Cu6PdRhN2 (P4/mmm)

Cu6PdRhN2 was built from Mn3PdN (Pm-3m) by replacing Mn by Cu, then making a 1 + 1 superlattice of Pd and Rh (001) planes.

PBE: plane-wave DFT (VASP), gave the structure
MACE-MPA-0: machine-learned potential, relaxed for itself

Computing times, on virtual CPUs of a shared server
Method | k-points | One run
PBE (VASP) | 9×9×5 | not given
r2SCAN (Quantum ESPRESSO) | 9×9×5 | 6.6 min on 16 CPUs
MACE-MPA-0 | n/a | under 1 s on 1 CPU
One run is the wall time to compute the 10-atom cell from scratch, at fixed geometry with those k-points, plus any analysis of its bands, orbitals and charges, which differs between methods.

The density of states is a broadened average over interpolated bands, and can be 20% or more from the value at the Fermi level itself. The orbitals' densities at the program's own Fermi level add up to more than the PBE density of states. Two such values in three are over 10% too low, and some by half.

The crystal is tetragonal (P4/mmm). Its primitive cell in fractional coordinates:
a, b, c = 3.874, 3.874, 7.761 Å; α, β, γ = 90°, 90°, 90°
N 0.5 0.5 0.2495
N 0.5 0.5 0.7505
Cu 0 0.5 0.2487
Cu 0 0.5 0.7513
Cu 0.5 0.5 0
Cu 0.5 0.5 0.5
Cu 0.5 0 0.2487
Cu 0.5 0 0.7513
Rh 0 0 0
Pd 0 0 0.5

Property | Method and value
Formation energy (eV/atom) | PBE gives 0.225, MACE-MPA-0 gives 0.210
Volume per atom (Å³) | PBE gives 11.65, MACE-MPA-0 gives 11.59
Bulk modulus (GPa) | MACE-MPA-0 gives 150
Density of states within 0.4 eV of E_F (states/eV per atom) | PBE gives 0.42
Shear modulus (GPa) | MACE-MPA-0 gives 57

It has no band gap in PBE, and the states at the Fermi level are mainly Rh d and Cu d.

At 0 K, local-orbital BLYP in the program SIESTA finds no imaginary vibration at the zone centre. In PBE it is unstable against its elements.